Relaxed structures: CoSbO4

Films of CoSbO4 with (110) faces were cut to different thicknesses. Each has the bulk's composition, and bare surfaces. Indices refer to the conventional cell of the ordered crystal (Imma). The in-plane lattice was held at the bulk's, and all atoms relaxed.

CoSbO4 (Imma), relaxed in PBEsol (GPAW):
{"group": "Imma", "cell": {"a": 5.646, "b": 6.241, "c": 8.224}, "sites": [["Co", "4d", 0.25, 0.25, 0.75], ["O", "8h", 0, 0.0461, 0.7595], ["O", "8i", 0.2376, 0.25, 0.9841], ["Sb", "4a", 0, 0, 0]]}

The (110) surface of CoSbO4 (Imma), 4.2 Å film, relaxed in PBEsol (GPAW):
12
Lattice="5.8833 0 0 -0.1354 5.8817 0 0 0 15.4931" pbc="T T F"
O -0.07 3.05 6.579
O -0.077 5.559 6.551
O 3.074 2.988 6.665
Co 4.508 4.3 6.736
Sb 1.381 4.315 6.89
O 3.082 5.531 6.917
Sb 3.259 2.48 8.603
O 4.436 4.209 8.576
O 1.893 4.142 8.829
Co 3.172 5.606 8.757
O 2.028 1 8.914
O 4.537 1.051 8.942

The (110) surface of CoSbO4 (Imma), 6.3 Å film, relaxed in PBEsol (GPAW):
18
Lattice="5.8833 0 0 -0.1354 5.8817 0 0 0 17.5867" pbc="T T F"
O -0.082 5.504 6.517
O -0.047 3.002 6.614
O 3.082 2.934 6.774
Co 4.513 4.25 6.763
Sb 1.409 4.28 6.824
O 3.044 5.498 6.875
O 4.424 4.233 8.584
O 4.574 1.091 8.777
Sb 3.195 2.627 8.793
O 1.816 4.163 8.809
Co 3.127 5.568 8.793
O 1.966 1.021 9.003
O 3.21 5.639 10.711
Co 1.877 1.005 10.824
Sb 4.981 0.975 10.763
O 3.307 2.321 10.813
O 0.553 2.252 10.973
O 0.453 5.632 11.07

The (110) surface of CoSbO4 (Imma), 8.4 Å film, relaxed in PBEsol (GPAW):
24
Lattice="5.8833 0 0 -0.1354 5.8817 0 0 0 19.6804" pbc="T T F"
O -0.056 5.526 6.537
O -0.011 3.021 6.6
O 3.124 2.948 6.736
Sb 1.441 4.302 6.813
Co 4.548 4.264 6.772
O 3.085 5.512 6.901
O 4.436 4.196 8.595
Sb 3.208 2.574 8.736
O 1.845 4.134 8.791
Co 3.148 5.542 8.813
O 4.598 1.072 8.876
O 1.972 1.027 8.968
O 3.153 5.623 10.713
O 3.273 2.367 10.805
Co 1.892 1.021 10.868
Sb 4.807 1.011 10.944
O 0.379 5.567 10.89
O 0.516 2.277 11.086
O 1.863 0.957 12.78
O 5.182 0.936 12.945
Co 0.582 2.39 12.908
Sb 0.556 5.166 12.867
O 1.814 3.699 13.143
O 5.192 3.686 13.08
